Relaxed structures: BaNb4O6

In BaNb4O6, one O atom in 18 (4-fold site) was replaced by C, P or Cl. All runs used one cell of 33 atoms, in which the atoms and the lattice relaxed.

C substituting for O (4-fold site) in BaNb4O6 (Cmmm), 1 in 18, relaxed in r2SCAN:
{"group": "Cmmm", "cell": {"a": 5.942, "b": 17.837, "c": 8.208}, "sites": [["Ba", "2a", 0, 0, 0], ["Ba", "4i", 0, 0.3334, 0], ["C", "2d", 0, 0, 0.5], ["Nb", "4f", 0.25, 0.25, 0.5], ["Nb", "4l", 0, 0.5, 0.2517], ["Nb", "8n", 0, 0.1663, 0.2522], ["Nb", "8q", 0.2465, 0.0823, 0.5], ["O", "2b", 0, 0.5, 0], ["O", "4i", 0, 0.1669, 0], ["O", "4j", 0, 0.3312, 0.5], ["O", "8m", 0.25, 0.25, 0.2429], ["O", "16r", 0.2452, 0.4149, 0.2394]]}

C substituting for O (4-fold site) in BaNb4O6 (Cmmm), 1 in 18, relaxed in PBEsol:
{"group": "Cmmm", "cell": {"a": 5.908, "b": 17.736, "c": 8.143}, "sites": [["Ba", "2a", 0, 0, 0], ["Ba", "4i", 0, 0.3334, 0], ["C", "2d", 0, 0, 0.5], ["Nb", "4f", 0.25, 0.25, 0.5], ["Nb", "4l", 0, 0.5, 0.2508], ["Nb", "8n", 0, 0.1663, 0.2513], ["Nb", "8q", 0.2469, 0.0825, 0.5], ["O", "2b", 0, 0.5, 0], ["O", "4i", 0, 0.1669, 0], ["O", "4j", 0, 0.3312, 0.5], ["O", "8m", 0.25, 0.25, 0.2422], ["O", "16r", 0.2455, 0.415, 0.2389]]}

P substituting for O (4-fold site) in BaNb4O6 (Cmmm), 1 in 18, relaxed in r2SCAN:
{"group": "Cmmm", "cell": {"a": 6.052, "b": 18.206, "c": 8.114}, "sites": [["Ba", "2a", 0, 0, 0], ["Ba", "4i", 0, 0.3326, 0], ["Nb", "4f", 0.25, 0.25, 0.5], ["Nb", "4l", 0, 0.5, 0.2517], ["Nb", "8n", 0, 0.1665, 0.252], ["Nb", "8q", 0.2364, 0.4096, 0.5], ["O", "2b", 0, 0.5, 0], ["O", "4i", 0, 0.1674, 0], ["O", "4j", 0, 0.3277, 0.5], ["O", "8m", 0.25, 0.25, 0.2411], ["O", "16r", 0.2437, 0.4145, 0.237], ["P", "2d", 0, 0, 0.5]]}

P substituting for O (4-fold site) in BaNb4O6 (Cmmm), 1 in 18, relaxed in PBEsol:
{"group": "Cmmm", "cell": {"a": 6.013, "b": 18.096, "c": 8.059}, "sites": [["Ba", "2a", 0, 0, 0], ["Ba", "4i", 0, 0.3326, 0], ["Nb", "4f", 0.25, 0.25, 0.5], ["Nb", "4l", 0, 0.5, 0.2512], ["Nb", "8n", 0, 0.1665, 0.2511], ["Nb", "8q", 0.2357, 0.4095, 0.5], ["O", "2b", 0, 0.5, 0], ["O", "4i", 0, 0.1675, 0], ["O", "4j", 0, 0.3274, 0.5], ["O", "8m", 0.25, 0.25, 0.2405], ["O", "16r", 0.2441, 0.4145, 0.2367], ["P", "2d", 0, 0, 0.5]]}

Cl substituting for O (4-fold site) in BaNb4O6 (Cmmm), 1 in 18, relaxed in r2SCAN:
{"group": "Cmm2", "cell": {"a": 6.061, "b": 18.221, "c": 8.099}, "sites": [["Ba", "2a", 0, 0, 0.9999], ["Ba", "4e", 0, 0.3333, 0.9998], ["Cl", "2a", 0, 0, 0.4995], ["Nb", "2b", 0, 0.5, 0.2548], ["Nb", "2b", 0, 0.5, 0.7448], ["Nb", "4c", 0.25, 0.25, 0.4998], ["Nb", "4e", 0, 0.1671, 0.7468], ["Nb", "4e", 0, 0.1671, 0.2529], ["Nb", "8f", 0.2312, 0.4078, 0.4999], ["O", "2b", 0, 0.5, 0.9998], ["O", "4c", 0.25, 0.25, 0.2395], ["O", "4c", 0.25, 0.25, 0.7601], ["O", "4e", 0, 0.1665, 0.9998], ["O", "4e", 0, 0.3276, 0.4998], ["O", "8f", 0.2485, 0.0831, 0.7576], ["O", "8f", 0.2486, 0.0831, 0.242]]}

Cl substituting for O (4-fold site) in BaNb4O6 (Cmmm), 1 in 18, relaxed in PBEsol:
{"group": "Cmm2", "cell": {"a": 6.018, "b": 18.082, "c": 8.054}, "sites": [["Ba", "2a", 0, 0, 0.9998], ["Ba", "4e", 0, 0.3331, 0.9998], ["Cl", "2a", 0, 0, 0.4997], ["Nb", "2b", 0, 0.5, 0.2534], ["Nb", "2b", 0, 0.5, 0.7462], ["Nb", "4c", 0.25, 0.25, 0.4998], ["Nb", "4e", 0, 0.167, 0.7479], ["Nb", "4e", 0, 0.167, 0.2518], ["Nb", "8f", 0.2312, 0.4081, 0.4998], ["O", "2b", 0, 0.5, 0.9998], ["O", "4c", 0.25, 0.25, 0.2391], ["O", "4c", 0.25, 0.25, 0.7605], ["O", "4e", 0, 0.1667, 0.9998], ["O", "4e", 0, 0.3276, 0.4998], ["O", "8f", 0.2484, 0.083, 0.7582], ["O", "8f", 0.2484, 0.083, 0.2414]]}
